Relaxed structures: Cd2Hg3Zn2Te7

In Cd2Hg3Zn2Te7, one Hg atom in 6 (site 3 of 3) was replaced by Li, Ga or Au. All runs used one cell of 28 atoms, in which the atoms and the lattice relaxed.

Cd2Hg3Zn2Te7 (P1), relaxed in r2SCAN:
28
Lattice="0.0005 -9.0797 -0.0003 9.9474 -2.2705 -0.0095 5.7489 2.27 10.3101" pbc="T T T"
Cd 9.914 -6.809 0
Cd 9.913 -2.269 0
Te 5.293 -9.081 0.992
Te 5.293 -4.541 0.992
Hg 3.649 -6.813 1.477
Hg 3.649 -2.273 1.477
Te 9.028 -6.81 2.694
Te 9.028 -2.27 2.694
Cd 7.359 -9.08 2.929
Cd 7.359 -4.54 2.929
Te 2.485 -6.808 4.064
Te 2.485 -2.269 4.065
Zn 11.041 -6.809 4.425
Zn 11.04 -2.27 4.425
Te 6.232 -4.539 5.523
Te 6.232 0.001 5.523
Hg 4.594 -6.81 5.976
Hg 4.593 -2.27 5.976
Te 10.135 -6.811 6.929
Te 10.135 -2.272 6.929
Hg 8.463 -4.543 7.259
Hg 8.463 -0.003 7.26
Te 13.418 -9.079 8.566
Te 13.418 -4.539 8.566
Zn 12.001 -6.809 8.823
Zn 12.001 -2.269 8.824
Te 7.318 -4.538 9.863
Te 7.318 0.002 9.863

Cd2Hg3Zn2Te7 (P1), relaxed in PBEsol:
28
Lattice="0.0003 -9.0034 -0.0003 9.8432 -2.2512 -0.0057 5.6927 2.251 10.2185" pbc="T T T"
Cd 9.806 -6.751 0.004
Cd 9.806 -2.249 0.004
Te 5.236 -9.005 0.989
Te 5.236 -4.504 0.989
Hg 3.613 -6.757 1.462
Hg 3.613 -2.255 1.463
Te 8.931 -6.752 2.67
Te 8.931 -2.251 2.671
Cd 7.283 -9.004 2.904
Cd 7.283 -4.502 2.904
Te 2.462 -6.75 4.028
Te 2.462 -2.248 4.028
Zn 10.927 -6.751 4.39
Zn 10.927 -2.249 4.39
Te 6.171 -4.501 5.475
Te 6.171 0 5.475
Hg 4.552 -6.754 5.917
Hg 4.551 -2.252 5.917
Te 10.026 -6.755 6.872
Te 10.026 -2.253 6.872
Hg 8.375 -4.506 7.203
Hg 8.375 -0.004 7.203
Te 13.284 -9.001 8.489
Te 13.284 -4.499 8.489
Zn 11.882 -6.751 8.748
Zn 11.882 -2.249 8.748
Te 7.243 -4.499 9.78
Te 7.243 0.002 9.78

Li substituting for Hg (site 3 of 3) in Cd2Hg3Zn2Te7 (P1), 1 in 6, relaxed in r2SCAN:
28
Lattice="0.0032 -8.9542 0.0083 10.0022 -2.242 -0.0431 5.7424 2.2271 10.2203" pbc="T T T"
Te 5.288 -8.855 0.972
Te 5.283 -4.583 0.968
Hg 3.808 -2.242 1.422
Li 3.669 -6.721 1.489
Te 9.07 -6.717 2.648
Te 9.072 -2.248 2.64
Cd 7.355 -4.475 2.848
Cd 7.364 -8.969 2.85
Te 2.478 -6.719 3.952
Te 2.485 -2.241 3.986
Zn 11.097 -6.753 4.377
Zn 11.096 -2.215 4.376
Te 6.259 -4.497 5.466
Te 6.256 0.007 5.459
Hg 4.517 -6.72 5.865
Hg 4.585 -2.249 5.881
Te 10.158 -6.708 6.865
Te 10.155 -2.268 6.862
Hg 8.476 -0.012 7.216
Hg 8.417 -4.491 7.299
Te 13.472 -4.488 8.439
Te 13.477 -8.967 8.451
Zn 12.033 -6.741 8.768
Zn 12.032 -2.239 8.765
Te 7.342 -0.011 9.805
Te 7.399 -4.484 9.892
Cd 15.726 -8.932 10.177
Cd 15.715 -4.525 10.174

Li substituting for Hg (site 3 of 3) in Cd2Hg3Zn2Te7 (P1), 1 in 6, relaxed in PBEsol:
28
Lattice="0.0037 -8.8684 0.0091 9.8997 -2.2212 -0.0445 5.6813 2.2044 10.1234" pbc="T T T"
Te 5.225 -8.765 0.963
Te 5.219 -4.546 0.958
Hg 3.757 -2.221 1.406
Li 3.637 -6.658 1.493
Te 8.973 -6.652 2.618
Te 8.975 -2.229 2.61
Cd 7.287 -8.884 2.816
Cd 7.274 -4.434 2.816
Te 2.452 -6.655 3.914
Te 2.461 -2.219 3.945
Zn 10.981 -6.686 4.336
Zn 10.979 -2.198 4.335
Te 6.198 -4.455 5.412
Te 6.194 0.005 5.4
Hg 4.481 -6.657 5.806
Hg 4.542 -2.228 5.823
Te 10.048 -6.644 6.801
Te 10.046 -2.248 6.799
Hg 8.385 -0.014 7.149
Hg 8.329 -4.449 7.232
Te 13.345 -8.882 8.365
Te 13.337 -4.447 8.356
Zn 11.911 -6.678 8.683
Zn 11.911 -2.219 8.682
Te 7.261 -0.012 9.712
Te 7.336 -4.441 9.813
Cd 15.564 -8.844 10.081
Cd 15.552 -4.489 10.078

Ga substituting for Hg (site 3 of 3) in Cd2Hg3Zn2Te7 (P1), 1 in 6, relaxed in r2SCAN:
28
Lattice="-0.0321 -9.0982 0.0115 9.9027 -2.2395 -0.0247 5.7171 2.2818 10.2944" pbc="T T T"
Cd 9.893 -6.813 0.013
Cd 9.894 -2.224 0.013
Te 5.145 -9.03 0.99
Te 5.186 -4.584 0.992
Ga 3.648 -6.796 1.468
Hg 3.579 -2.257 1.482
Te 8.944 -6.801 2.677
Te 8.931 -2.242 2.673
Cd 7.249 -9.048 2.927
Cd 7.279 -4.528 2.944
Te 2.488 -6.848 3.97
Te 2.441 -2.288 4.069
Zn 10.978 -6.813 4.38
Zn 10.974 -2.241 4.37
Te 6.188 -4.547 5.547
Te 6.177 0.013 5.507
Hg 4.526 -6.798 6.029
Hg 4.564 -2.264 5.975
Te 10.078 -6.81 6.885
Te 10.121 -2.218 6.891
Hg 8.47 -4.486 7.226
Hg 8.423 0.038 7.221
Te 13.305 -9.061 8.603
Te 13.36 -4.535 8.564
Zn 11.904 -6.772 8.807
Zn 11.953 -2.263 8.818
Te 7.254 0.002 9.819
Te 7.379 -4.557 9.917

Ga substituting for Hg (site 3 of 3) in Cd2Hg3Zn2Te7 (P1), 1 in 6, relaxed in PBEsol:
28
Lattice="-0.0325 -9.0153 0.0113 9.8054 -2.2183 -0.0235 5.6622 2.2616 10.2032" pbc="T T T"
Cd 9.758 -11.216 0.022
Cd 9.792 -6.749 0.014
Te 5.099 -8.958 0.982
Te 5.142 -4.53 0.984
Ga 3.615 -6.732 1.462
Hg 3.54 -2.237 1.468
Te 8.84 -2.22 2.645
Te 8.853 -6.737 2.651
Cd 7.177 -8.965 2.9
Cd 7.208 -4.485 2.919
Te 2.46 -6.784 3.946
Te 2.421 -2.265 4.034
Zn 10.869 -6.747 4.343
Zn 10.863 -2.221 4.332
Te 6.132 -4.504 5.498
Te 6.12 0.012 5.458
Hg 4.524 -2.244 5.919
Hg 4.489 -6.736 5.961
Te 9.973 -6.749 6.827
Te 10.015 -2.201 6.832
Hg 8.382 -4.452 7.18
Hg 8.34 0.034 7.165
Te 13.181 -8.976 8.515
Te 13.233 -4.491 8.485
Zn 11.792 -6.71 8.728
Zn 11.84 -2.238 8.737
Te 7.182 0.004 9.733
Te 7.299 -4.514 9.827

Au substituting for Hg (site 3 of 3) in Cd2Hg3Zn2Te7 (P1), 1 in 6, relaxed in r2SCAN:
28
Lattice="0.0025 -8.9662 0.0076 9.9824 -2.2443 -0.013 5.7628 2.2313 10.2623" pbc="T T T"
Cd 9.96 -11.179 0.002
Cd 9.953 -6.751 -0.009
Te 5.276 -8.888 1.005
Te 5.271 -4.568 1.002
Hg 3.707 -2.244 1.447
Au 3.692 -6.732 1.483
Te 9.067 -6.729 2.682
Te 9.054 -2.249 2.68
Cd 7.363 -8.968 2.912
Cd 7.358 -4.494 2.911
Te 2.521 -6.732 3.953
Te 2.5 -2.244 4.024
Zn 11.096 -6.757 4.401
Zn 11.087 -2.226 4.4
Te 6.249 -4.509 5.511
Te 6.252 0.017 5.503
Hg 4.52 -6.73 5.925
Hg 4.613 -2.245 5.918
Te 10.173 -6.723 6.898
Te 10.169 -2.267 6.897
Hg 8.495 -0.014 7.224
Hg 8.442 -4.499 7.296
Te 13.457 -8.973 8.545
Te 13.474 -4.492 8.513
Zn 12.026 -6.726 8.805
Zn 12.027 -2.257 8.805
Te 7.352 -0.006 9.822
Te 7.422 -4.488 9.912

Au substituting for Hg (site 3 of 3) in Cd2Hg3Zn2Te7 (P1), 1 in 6, relaxed in PBEsol:
28
Lattice="0.0036 -8.8993 0.01 9.8819 -2.2288 -0.0098 5.7068 2.2112 10.1572" pbc="T T T"
Cd 9.857 -11.097 0.002
Te 5.218 -8.818 1.005
Te 5.212 -4.54 1.002
Hg 3.683 -2.229 1.433
Au 3.642 -6.683 1.466
Te 8.974 -6.68 2.658
Te 8.964 -2.234 2.652
Cd 7.294 -8.907 2.877
Cd 7.287 -4.46 2.877
Te 2.501 -6.682 3.912
Te 2.475 -2.228 3.982
Zn 10.989 -6.709 4.362
Zn 10.98 -2.21 4.36
Te 6.194 0.01 5.444
Te 6.191 -4.473 5.455
Hg 4.498 -6.684 5.86
Hg 4.568 -2.23 5.855
Te 10.066 -6.678 6.836
Te 10.062 -2.252 6.834
Hg 8.364 -4.469 7.221
Hg 8.406 -0.017 7.164
Te 13.338 -4.462 8.428
Te 13.328 -8.91 8.452
Zn 11.911 -6.683 8.725
Zn 11.911 -2.241 8.725
Te 7.278 -0.01 9.733
Te 7.344 -4.456 9.814
Cd 15.555 -4.488 10.151
